Fe2CoMn2 (I4mm)

Fe2CoMn2 was built from Fe2CoNi2 (I4mm; itself made from Fe by substitution) by replacing Ni by Mn.

The geometry is from PBEsol (our DFT code, 420 eV cutoff) under symmetry constraints. Single-point runs followed with LDA (VASP). Values from the machine-learned potential PET-OMat-S follow a separate relaxation.

Computing times, on virtual CPUs of a shared Intel Xeon (Granite Rapids) server
Method | k-points | One run
PBEsol (our DFT code) | 12×12×12 | 2.2 min on 4 CPUs
LDA (VASP) | 12×12×12 | not given
PET-OMat-S | n/a | under 1 s on 1 CPU
One run is the wall time to compute the 5-atom cell from scratch, at fixed geometry with those k-points, plus any analysis of its bands, orbitals and charges, which differs between methods.

The density of states is a broadened average over interpolated bands, and can be 20% or more from the value at the Fermi level itself. The formation energy's elemental references include antiferromagnetic fcc Mn. The spins were started parallel, and another order may lie lower.

The crystal is tetragonal (I4mm). Its primitive cell in POSCAR format:
Fe2CoMn2
1.0
0 -2.7715 0
-2.7715 0 0
1.3858 -1.3858 -7.1029
Fe Co Mn
2 1 2
Direct
0.4011 0.5989 0.1978
0.2018 0.7982 0.5964
0.9987 0.0013 0.0026
0.7973 0.2027 0.4055
0.6011 0.3989 0.7977

At 0 K, PET-OMat-S finds no imaginary vibration in a supercell of 80 atoms. In PBEsol it is unstable against its elements.

Property | PBEsol | PET-OMat-S | LDA
Formation energy (eV/atom) | 0.076 | 0.046 | n/a
Spin moment per atom (μB) | 1.88 | n/a | 1.77
Volume per atom (Å³) | 10.91 | 11.26 | n/a
Bulk modulus (GPa) | n/a | 155 | n/a
Density of states at E_F (states/eV per atom) | 1.02 | n/a | 1.32

It has no band gap in PBEsol, and the states at the Fermi level are mainly Mn d and Fe d. r2SCAN in our DFT code has no result, as it didn't converge within the allowed steps.